Relaxed structures: PdCuIn4

One point defect at a time was put into PdCuIn4: Cu vacancy; Pd vacancy; N interstitial. The perfect cell has 24 atoms. Its lattice was held, and the atoms relaxed.

A neutral Cu vacancy in PdCuIn4 (I422), 24-atom cell, relaxed in r2SCAN:
{"group": "I422", "cell": {"a": 9.399, "c": 10.809}, "sites": [["Cu", "2b", 0, 0, 0.5], ["Cu", "4d", 0, 0.5, 0.25], ["In", "16k", 0.0854, 0.2508, 0.3744], ["In", "16k", 0.0867, 0.2451, 0.8766], ["Pd", "4c", 0, 0.5, 0], ["Pd", "4e", 0, 0, 0.2512]]}

A neutral Cu vacancy in PdCuIn4 (I422), 24-atom cell, relaxed in PBEsol:
{"group": "I422", "cell": {"a": 9.338, "c": 10.716}, "sites": [["Cu", "2b", 0, 0, 0.5], ["Cu", "4d", 0, 0.5, 0.25], ["In", "16k", 0.086, 0.2507, 0.3743], ["In", "16k", 0.0872, 0.2451, 0.8767], ["Pd", "4c", 0, 0.5, 0], ["Pd", "4e", 0, 0, 0.2513]]}

A neutral Cu vacancy in PdCuIn4 (I422), 24-atom cell, relaxed in r2SCAN+SOC:
{"group": "I422", "cell": {"a": 9.395, "c": 10.805}, "sites": [["Cu", "2b", 0, 0, 0.5], ["Cu", "4d", 0, 0.5, 0.25], ["In", "16k", 0.0854, 0.2508, 0.3743], ["In", "16k", 0.0868, 0.2451, 0.8766], ["Pd", "4c", 0, 0.5, 0], ["Pd", "4e", 0, 0, 0.2511]]}

A neutral Pd vacancy in PdCuIn4 (I422), 24-atom cell, relaxed in r2SCAN:
{"group": "I422", "cell": {"a": 9.399, "c": 10.809}, "sites": [["Cu", "4c", 0, 0.5, 0], ["Cu", "4e", 0, 0, 0.2459], ["In", "16k", 0.0844, 0.2493, 0.6263], ["In", "16k", 0.0852, 0.2442, 0.1226], ["Pd", "2b", 0, 0, 0.5], ["Pd", "4d", 0, 0.5, 0.25]]}

A neutral Pd vacancy in PdCuIn4 (I422), 24-atom cell, relaxed in PBEsol:
{"group": "I422", "cell": {"a": 9.338, "c": 10.716}, "sites": [["Cu", "4c", 0, 0.5, 0], ["Cu", "4e", 0, 0, 0.2463], ["In", "16k", 0.0854, 0.2442, 0.1227], ["In", "16k", 0.0855, 0.2495, 0.6259], ["Pd", "2b", 0, 0, 0.5], ["Pd", "4d", 0, 0.5, 0.25]]}

A neutral Pd vacancy in PdCuIn4 (I422), 24-atom cell, relaxed in r2SCAN+SOC:
{"group": "I422", "cell": {"a": 9.395, "c": 10.805}, "sites": [["Cu", "4c", 0, 0.5, 0], ["Cu", "4e", 0, 0, 0.2458], ["In", "16k", 0.0844, 0.2493, 0.6263], ["In", "16k", 0.0853, 0.2443, 0.1226], ["Pd", "2b", 0, 0, 0.5], ["Pd", "4d", 0, 0.5, 0.25]]}

A neutral N interstitial in PdCuIn4 (I422), 24-atom cell, relaxed in r2SCAN:
{"group": "F222", "cell": {"a": 10.809, "b": 13.292, "c": 13.292}, "sites": [["Cu", "8f", 0, 0.2444, 0], ["Cu", "8i", 0.25, 0.0002, 0.75], ["In", "16k", 0.1206, 0.1697, 0.8318], ["In", "16k", 0.124, 0.0899, 0.5916], ["In", "16k", 0.1281, 0.0789, 0.0789], ["In", "16k", 0.1307, 0.1696, 0.3293], ["N", "4b", 0, 0, 0.5], ["Pd", "8g", 0, 0, 0.2444], ["Pd", "8h", 0.25, 0.25, 0.5002]]}

A neutral N interstitial in PdCuIn4 (I422), 24-atom cell, relaxed in PBEsol:
{"group": "F222", "cell": {"a": 10.716, "b": 13.206, "c": 13.206}, "sites": [["Cu", "8f", 0, 0.2451, 0], ["Cu", "8i", 0.25, 0.0001, 0.25], ["In", "16k", 0.1206, 0.1699, 0.8314], ["In", "16k", 0.1258, 0.0895, 0.5913], ["In", "16k", 0.1277, 0.0789, 0.0789], ["In", "16k", 0.1297, 0.1696, 0.3294], ["N", "4b", 0, 0, 0.5], ["Pd", "8g", 0, 0, 0.2451], ["Pd", "8h", 0.25, 0.25, 0.5]]}

A neutral N interstitial in PdCuIn4 (I422), 24-atom cell, relaxed in r2SCAN+SOC:
{"group": "F222", "cell": {"a": 10.805, "b": 13.287, "c": 13.287}, "sites": [["Cu", "8f", 0, 0.2443, 0], ["Cu", "8i", 0.25, 0.0003, 0.75], ["In", "16k", 0.1206, 0.1696, 0.8318], ["In", "16k", 0.124, 0.0899, 0.5917], ["In", "16k", 0.1282, 0.0788, 0.0789], ["In", "16k", 0.1307, 0.1696, 0.3293], ["N", "4b", 0, 0, 0.5], ["Pd", "8g", 0, 0, 0.2443], ["Pd", "8h", 0.25, 0.25, 0.5003]]}
